Sr2NiIn2O6 (Cmce)

The starting structure is that of Tl2Ba2CuO6 (Cmce), with Cu replaced by Ni, Ba replaced by Sr, and Tl replaced by In.

Method
VASP relaxed the atoms and the lattice in PBE+U, with PBE PAW potentials (O, Ni_pv, Sr_sv, In_d), a 520 eV cutoff, Gaussian smearing of 0.05 eV, U = 6.2 eV on Ni d and 4×4×4 k-points along the computed cell's own vectors. r2SCAN was run once at that geometry, with no U, from the same starting spins. The spins are collinear and spin–orbit coupling is left out, so no moment has an orbital part. An atom's moment is the part within a sphere round it, so the atoms' moments needn't add up to the cell's. In a test, such moments on V to Ni lay typically 0.2 to 0.4 μB from measured ordered moments. In a test, a search of spin orders like the one below ended with antiparallel spins for three in four known antiferromagnets, and with parallel ones for seven in eight ferromagnets.

Computing times, on virtual CPUs of a shared Intel Xeon server
Method | k-points | Work | Runs | Total CPU time
PBE+U (VASP) | 4×4×4 | 1 cell of 22 atoms, relaxed | 5 | 4.8 h
r2SCAN (VASP) | 4×4×4 | 1 cell of 22 atoms, fixed geometry | 1 | 88 min
A total includes any relaxation, mostly from another method's geometry, and further runs for band edges, spin states, other properties or references, whose cells and meshes can differ.

A machine-learned potential finds that the relaxed structure, once disturbed, distorts and gains about 17 meV per atom or more. In a metal, r2SCAN tends to overstate moments. The PBE+U formation energy is against the pure elements, each relaxed by the same method but with no U on Ni. It includes the fitted corrections of Wang et al. (2021) that the Materials Project uses: −0.687 eV for each O and −2.541 eV for each Ni. In a test on known compounds, such values lay typically 0.05 eV per atom from measured enthalpies, and over 0.18 in one case of ten. It doesn't show whether the crystal is stable against other compounds.

Results
Net spin moment of the 22-atom cell: PBE+U gives 3.24 μB, r2SCAN gives 3.03 μB
Formation energy: PBE+U gives −2.123 eV/atom
Volume: PBE+U gives 14.92 Å³ per atom

In PBE+U the state given has parallel spins, and no gap or one of under 0.1 eV. Its spins started with sizes of 3 μB on Ni. The crystal was first relaxed from a start with parallel spins, and one other pattern of signs was then tried at that geometry. The first state is the one given. The other had antiparallel spins that cancel, and lay 142 meV per atom of Ni above it. An order that wasn't tried may lie lower. The relaxation kept the symmetry of the atoms and their starting spins. Any distortions of under 0.02 Å were then averaged out.

Structure
The crystal is orthorhombic, Cmce (No. 64), with a = 5.299 Å, b = 21.850 Å, c = 5.671 Å. These and the sites are of the conventional cell, and the computed one has 22 atoms.

Element | Site | Position | Spin moment in PBE+U (μB) | Spin moment in r2SCAN (μB)
O | 8f | 0, 0.2905, 0.0750 | 0.00 | 0.00
O | 8f | 0, 0.1100, 0.0272 | 0.01 | 0.02
O | 8e | 1/4, 0.4975, 1/4 | −0.05 | −0.01
Ni | 4a | 0, 0, 0 | 1.67 | 1.44
Sr | 8f | 0, 0.0782, 0.4877 | 0.00 | 0.00
In | 8f | 0, 0.3003, 0.4547 | 0.01 | 0.01